Relaxed structures: HfZrO4

One point defect at a time was put into HfZrO4: O vacancy (site 1 of 4); Hf-on-Zr antisite; Zr-on-Hf antisite. The perfect cell has 24 atoms. Its lattice was held, and the atoms relaxed.

A neutral O vacancy (site 1 of 4) in HfZrO4 (P21/m), 24-atom cell, relaxed in PBEsol (VASP):
23
Lattice="-5.1534 -3.5703 0.0001 5.1534 -3.5703 -0.0001 -0.0001 3.5703 7.1373" pbc="T T T"
O -2.352 -4.463 0.833
O 0.237 -4.463 0.787
O 2.796 -4.463 0.936
Hf -3.851 -2.682 0.889
Hf 1.303 -2.673 0.889
O 0.229 -0.893 0.938
Zr -1.315 -4.463 2.654
O -2.827 -2.694 2.658
O -0.23 -2.707 2.734
O 2.326 -2.662 2.658
Zr -1.267 -0.893 2.71
O -0.23 0.922 2.734
Zr 1.267 -2.745 4.461
O -2.386 -0.893 4.485
O 0.249 -0.893 4.484
O 2.976 -0.893 4.47
Zr 1.267 0.96 4.461
O -0.254 -2.728 6.168
Hf -1.242 -0.893 6.224
O -0.254 0.943 6.168
Hf 3.818 -0.893 6.295
O -2.825 0.926 6.266
O 2.328 0.859 6.266

A neutral Hf-on-Zr antisite in HfZrO4 (P21/m), 24-atom cell, relaxed in PBEsol (VASP):
24
Lattice="-5.1534 -3.5703 0.0001 5.1534 -3.5703 -0.0001 -0.0001 3.5703 7.1373" pbc="T T T"
O -2.333 -4.462 0.881
O 0.256 -4.463 0.873
O 2.82 -4.463 0.881
Hf -3.868 -2.678 0.89
Hf 1.285 -2.678 0.881
O 0.256 -0.892 0.873
Zr -1.294 -4.465 2.673
O -2.839 -2.678 2.674
O -0.241 -2.678 2.665
O 2.324 -2.678 2.667
Zr -1.294 -0.891 2.673
O -0.235 0.893 2.667
O 0.248 -4.476 4.48
Zr 1.286 -2.678 4.468
O -2.328 -0.907 4.472
O 0.248 -0.879 4.48
O 2.826 -0.878 4.472
Hf 1.297 0.893 4.468
Hf -1.282 -0.891 6.249
Hf 3.871 -0.894 6.249
O 2.325 0.893 6.248
O -0.258 -2.678 6.255
O -2.818 0.893 6.254
O -0.252 0.893 6.256

A neutral Zr-on-Hf antisite in HfZrO4 (P21/m), 24-atom cell, relaxed in PBEsol (VASP):
24
Lattice="-5.1534 -3.5703 0.0001 5.1534 -3.5703 -0.0001 -0.0001 3.5703 7.1373" pbc="T T T"
O -2.349 -4.463 0.89
O 0.257 -4.463 0.884
O 2.816 -4.463 0.883
Hf -3.871 -2.679 0.889
Hf 1.282 -2.676 0.889
O 0.25 -0.893 0.882
Zr -1.291 -4.463 2.674
O -2.824 -2.678 2.665
O -0.235 -2.678 2.657
O 2.329 -2.678 2.665
Zr -1.291 -0.893 2.665
O -0.235 0.893 2.657
O 0.233 -4.463 4.472
Zr 1.293 -2.679 4.464
O -2.338 -0.893 4.463
O 0.239 -0.893 4.468
O 2.827 -0.893 4.47
Zr 1.293 0.894 4.464
O -0.243 -2.69 6.264
Zr -1.282 -0.893 6.252
Hf 3.863 -0.893 6.252
O -2.818 0.907 6.257
O -0.243 0.904 6.264
O 2.335 0.878 6.256
